Relaxed structures: CoAuCu2Zn4

In CoAuCu2Zn4, every Co atom was replaced by Rh or Pt. Each began in the structure of CoAuCu2Zn4, and the atoms and the lattice relaxed within its symmetry.

PtAuCu2Zn4 (Pmmm), held on the lattice of CoAuCu2Zn4, relaxed in PBEsol (VASP):
{"group": "Pmmm", "cell": {"a": 3.509, "b": 5.378, "c": 5.452}, "sites": [["Au", "1g", 0, 0.5, 0.5], ["Cu", "1a", 0, 0, 0], ["Cu", "1c", 0, 0, 0.5], ["Pt", "1e", 0, 0.5, 0], ["Zn", "4v", 0.5, 0.2344, 0.2451]]}
